NbSbTe8 (P422)

NbSbTe8 was modelled from TaTe4 (P4/mcc) by replacing Ta by Nb, then making a 1 + 1 superlattice of Nb and Sb (001) planes.

Method
PBE: plane-wave DFT (VASP), gave the structure
PET-OMat-S: machine-learned potential, relaxed for itself
rSCAN: meta-GGA DFT (VASP), at the PBE geometry

Computing times, on virtual CPUs of a shared server
Method | k-points | One run
PBE (VASP) | 5×5×5 | 3.2 min on 1 CPU
rSCAN (VASP) | 5×5×5 | 8.3 min on 1 CPU
HSE06 (VASP) | 3×3×3 | 6.8 min on 4 CPUs
PET-OMat-S | n/a | under 1 s on 1 CPU
One run is the wall time to compute the 10-atom cell from scratch, at fixed geometry with those k-points, plus any analysis of its bands, orbitals and charges, which differs between methods.

A machine-learned potential finds that this structure, once disturbed, distorts and gains at least 20 meV per atom. The density of states is a broadened average over interpolated bands, and can be 20% or more from the value at the Fermi level itself.

Properties
Property | Method and value
Formation energy (eV/atom) | PBE gives −0.084, PET-OMat-S gives −0.103
Volume per atom (Å³) | PBE gives 34.86, PET-OMat-S gives 33.80
Bulk modulus (GPa) | PET-OMat-S gives 18
Density of states within 0.4 eV of E_F (states/eV per atom) | PBE gives 0.39, rSCAN gives 0.32

It has no band gap in PBE, and the states at the Fermi level are mainly Te p and Nb d.

Stability
At 0 K, PET-OMat-S finds it unstable, with imaginary vibration in a supercell of 80 atoms (down to 30i cm⁻¹).

Structure
data_NbSbTe8
_symmetry_space_group_name_H-M 'P422'
_symmetry_Int_Tables_number 89
_cell_length_a 6.678
_cell_length_b 6.678
_cell_length_c 7.816
_cell_angle_alpha 90
_cell_angle_beta 90
_cell_angle_gamma 90
loop_
_atom_site_label
_atom_site_fract_x
_atom_site_fract_y
_atom_site_fract_z
Te1 0.1316 0.3254 0.2777
Sb1 0 0 0
Nb1 0 0 0.5